Relaxed structures: FePd3

In FePd3, one Pd atom in 24 was replaced by Cu, Ag or Au. All runs used one cell of 32 atoms, in which the atoms and the lattice relaxed.

Cu substituting for Pd in FePd3 (Pm-3m), 1 in 24, spin-polarized, relaxed in PBEsol:
{"group": "P4/mmm", "cell": {"a": 7.662, "c": 7.582}, "sites": [["Cu", "1a", 0, 0, 0], ["Fe", "4j", 0.2504, 0.2504, 0], ["Fe", "4k", 0.2494, 0.2494, 0.5], ["Pd", "1b", 0, 0, 0.5], ["Pd", "1c", 0.5, 0.5, 0], ["Pd", "1d", 0.5, 0.5, 0.5], ["Pd", "2e", 0, 0.5, 0.5], ["Pd", "2f", 0, 0.5, 0], ["Pd", "8s", 0, 0.2476, 0.2445], ["Pd", "8t", 0.2493, 0.5, 0.2504]]}

Ag substituting for Pd in FePd3 (Pm-3m), 1 in 24, spin-polarized, relaxed in PBEsol:
{"group": "P4/mmm", "cell": {"a": 7.676, "c": 7.637}, "sites": [["Ag", "1a", 0, 0, 0], ["Fe", "4j", 0.254, 0.254, 0], ["Fe", "4k", 0.2496, 0.2496, 0.5], ["Pd", "1b", 0, 0, 0.5], ["Pd", "1c", 0.5, 0.5, 0], ["Pd", "1d", 0.5, 0.5, 0.5], ["Pd", "2e", 0, 0.5, 0.5], ["Pd", "2f", 0, 0.5, 0], ["Pd", "8s", 0, 0.2511, 0.2505], ["Pd", "8t", 0.2499, 0.5, 0.2504]]}

Au substituting for Pd in FePd3 (Pm-3m), 1 in 24, spin-polarized, relaxed in PBEsol:
{"group": "P4/mmm", "cell": {"a": 7.673, "c": 7.652}, "sites": [["Au", "1a", 0, 0, 0], ["Fe", "4j", 0.2534, 0.2534, 0], ["Fe", "4k", 0.25, 0.25, 0.5], ["Pd", "1b", 0, 0, 0.5], ["Pd", "1c", 0.5, 0.5, 0], ["Pd", "1d", 0.5, 0.5, 0.5], ["Pd", "2e", 0, 0.5, 0.5], ["Pd", "2f", 0, 0.5, 0], ["Pd", "8s", 0, 0.2514, 0.2516], ["Pd", "8t", 0.2501, 0.5, 0.2502]]}
